Relaxed structures: Ni2CuAl3

One point defect at a time was put into Ni2CuAl3: Ni vacancy (site 1 of 2); Cu-on-Ni antisite (site 1 of 2); Cu vacancy. The perfect cell has 24 atoms. Its lattice was held, and the atoms relaxed.

Ni2CuAl3 (P21/m), relaxed in r2SCAN:
{"group": "P2_1/m", "cell": {"a": 5.013, "b": 4.083, "c": 7.083, "beta": 90.04}, "sites": [["Al", "2e", 0.1632, 0.25, 0.0881], ["Al", "2e", 0.1652, 0.75, 0.5785], ["Al", "2e", 0.4973, 0.75, 0.2593], ["Cu", "2e", 0.3334, 0.75, 0.916], ["Ni", "2e", 0.0047, 0.25, 0.7511], ["Ni", "2e", 0.3296, 0.25, 0.4159]]}

Ni2CuAl3 (P21/m), relaxed in PBEsol:
{"group": "P2_1/m", "cell": {"a": 5.01, "b": 4.08, "c": 7.079, "beta": 90.04}, "sites": [["Al", "2e", 0.1633, 0.25, 0.0881], ["Al", "2e", 0.165, 0.75, 0.5784], ["Al", "2e", 0.4973, 0.75, 0.2593], ["Cu", "2e", 0.3332, 0.75, 0.9159], ["Ni", "2e", 0.0049, 0.25, 0.7514], ["Ni", "2e", 0.3298, 0.25, 0.4158]]}

A neutral Ni vacancy (site 1 of 2) in Ni2CuAl3 (P21/m), 24-atom cell, relaxed in r2SCAN:
23
Lattice="-5.013 4.0829 -0.0019 5.013 4.0829 0.0019 -0.0027 -4.0829 -7.083" pbc="T T T"
Cu -3.314 -1.039 -6.487
Cu 1.699 -1.002 -6.485
Al -0.791 -1.056 -6.436
Al -0.791 3.098 -6.436
Al -2.546 1.021 -5.256
Ni 0.017 1.021 -5.322
Al 2.55 1.021 -5.242
Ni -1.694 -0.997 -4.14
Al 0.799 -1.04 -4.105
Ni -1.694 3.038 -4.14
Al 0.799 3.082 -4.105
Al -0.814 1.021 -2.988
Ni 1.662 1.021 -2.965
Al -0.813 5.104 -3.029
Ni 1.687 5.104 -2.921
Al 2.493 3.046 -1.838
Al -2.52 3.079 -1.84
Ni -0.023 3.069 -1.761
Ni 4.99 3.056 -1.76
Al 0.82 1.021 -0.615
Cu -1.673 5.104 -0.577
Al 0.8 5.104 -0.621
Cu 3.317 5.104 -0.602

A neutral Ni vacancy (site 1 of 2) in Ni2CuAl3 (P21/m), 24-atom cell, relaxed in PBEsol:
23
Lattice="-5.0099 4.0805 -0.002 5.0099 4.0805 0.002 -0.0028 -4.0805 -7.0794" pbc="T T T"
Cu -3.307 -1.042 -6.484
Cu 1.703 -0.999 -6.482
Al -0.786 -1.061 -6.43
Al -0.786 3.102 -6.43
Al -2.553 1.02 -5.255
Ni 0.016 1.02 -5.322
Al 2.552 1.02 -5.24
Ni -1.697 -0.994 -4.139
Al 0.796 -1.042 -4.104
Ni -1.697 3.034 -4.139
Al 0.796 3.083 -4.104
Al -0.813 1.02 -2.989
Ni 1.66 1.02 -2.964
Al -0.811 5.101 -3.031
Ni 1.689 5.101 -2.917
Al 2.491 3.041 -1.836
Al -2.519 3.079 -1.838
Ni -0.024 3.065 -1.758
Ni 4.985 3.055 -1.756
Al 0.82 1.02 -0.611
Cu -1.669 5.101 -0.574
Al 0.799 5.101 -0.621
Cu 3.313 5.101 -0.605

A neutral Cu-on-Ni antisite (site 1 of 2) in Ni2CuAl3 (P21/m), 24-atom cell, relaxed in r2SCAN:
24
Lattice="-5.013 4.0829 -0.0019 5.013 4.0829 0.0019 -0.0027 -4.0829 -7.083" pbc="T T T"
Cu -3.343 -1.022 -6.493
Al -0.828 -0.995 -6.476
Cu 1.67 -1.02 -6.491
Al -0.828 3.036 -6.476
Cu -4.993 1.021 -5.311
Ni 0.023 1.021 -5.322
Al -2.464 1.021 -5.242
Al 2.491 1.021 -5.248
Ni -1.654 -1.025 -4.142
Al 0.834 -0.994 -4.079
Al 0.834 3.035 -4.079
Ni -1.654 3.067 -4.142
Al -0.827 1.021 -2.985
Al -0.838 5.104 -2.952
Ni 1.65 5.104 -2.953
Ni 1.673 1.021 -2.945
Al -2.519 3.055 -1.841
Ni -0.022 3.062 -1.758
Al 2.494 3.07 -1.839
Ni 4.991 3.062 -1.756
Al 0.821 1.021 -0.655
Cu -1.674 1.021 -0.594
Cu -1.695 5.104 -0.593
Al 0.813 5.104 -0.628

A neutral Cu-on-Ni antisite (site 1 of 2) in Ni2CuAl3 (P21/m), 24-atom cell, relaxed in PBEsol:
24
Lattice="-5.0099 4.0805 -0.002 5.0099 4.0805 0.002 -0.0028 -4.0805 -7.0794" pbc="T T T"
Cu -3.342 -1.021 -6.489
Al -0.828 -0.995 -6.472
Cu 1.668 -1.019 -6.488
Al -0.828 3.035 -6.472
Cu -4.99 1.02 -5.308
Ni 0.023 1.02 -5.322
Al -2.463 1.02 -5.24
Al 2.489 1.02 -5.246
Ni -1.654 -1.026 -4.142
Al 0.833 -0.993 -4.076
Al 0.833 3.033 -4.076
Ni -1.654 3.066 -4.142
Al -0.826 1.02 -2.984
Ni 1.649 5.101 -2.951
Ni 1.674 1.02 -2.942
Al -0.837 5.101 -2.95
Al -2.517 3.052 -1.84
Ni -0.023 3.06 -1.755
Al 2.493 3.069 -1.838
Ni 4.987 3.061 -1.753
Al 0.821 1.02 -0.653
Cu -1.672 1.02 -0.595
Cu -1.695 5.101 -0.593
Al 0.814 5.101 -0.628

A neutral Cu vacancy in Ni2CuAl3 (P21/m), 24-atom cell, relaxed in r2SCAN:
23
Lattice="-5.013 4.0829 -0.0019 5.013 4.0829 0.0019 -0.0027 -4.0829 -7.083" pbc="T T T"
Al -0.869 -1.081 -6.499
Cu 1.628 -1.043 -6.494
Al -0.869 3.123 -6.499
Cu 1.628 3.084 -6.494
Ni -4.948 1.021 -5.308
Ni 0.019 1.021 -5.336
Al 2.531 1.021 -5.278
Al -2.468 1.021 -5.25
Ni -1.645 -1.016 -4.13
Al 0.833 -0.999 -4.097
Al 0.833 3.041 -4.097
Ni -1.645 3.058 -4.13
Al -0.849 5.104 -2.986
Ni 1.617 5.104 -2.966
Al -0.845 1.021 -2.933
Ni 1.655 1.021 -2.918
Al -2.476 3.009 -1.801
Ni 0.018 3.093 -1.771
Al 2.537 3.115 -1.799
Ni 0.018 7.115 -1.771
Al 0.704 1.021 -0.632
Cu -1.674 5.104 -0.597
Al 0.889 5.104 -0.612

A neutral Cu vacancy in Ni2CuAl3 (P21/m), 24-atom cell, relaxed in PBEsol:
23
Lattice="-5.0099 4.0805 -0.002 5.0099 4.0805 0.002 -0.0028 -4.0805 -7.0794" pbc="T T T"
Al -0.874 -1.085 -6.499
Cu 1.621 -1.046 -6.49
Al -0.874 3.125 -6.499
Cu 1.621 3.086 -6.49
Ni -4.942 1.02 -5.305
Ni 0.017 1.02 -5.338
Al 2.529 1.02 -5.278
Al -2.465 1.02 -5.248
Ni -1.644 -1.016 -4.129
Al 0.832 -0.996 -4.095
Al 0.832 3.036 -4.095
Ni -1.644 3.056 -4.129
Al -0.849 5.101 -2.984
Ni 1.615 5.101 -2.966
Al -0.845 1.02 -2.929
Ni 1.659 1.02 -2.913
Al -2.471 3.004 -1.798
Ni 0.022 3.094 -1.769
Al 2.539 3.117 -1.796
Ni 0.022 7.108 -1.769
Al 0.699 1.02 -0.634
Cu -1.671 5.101 -0.597
Al 0.896 5.101 -0.611
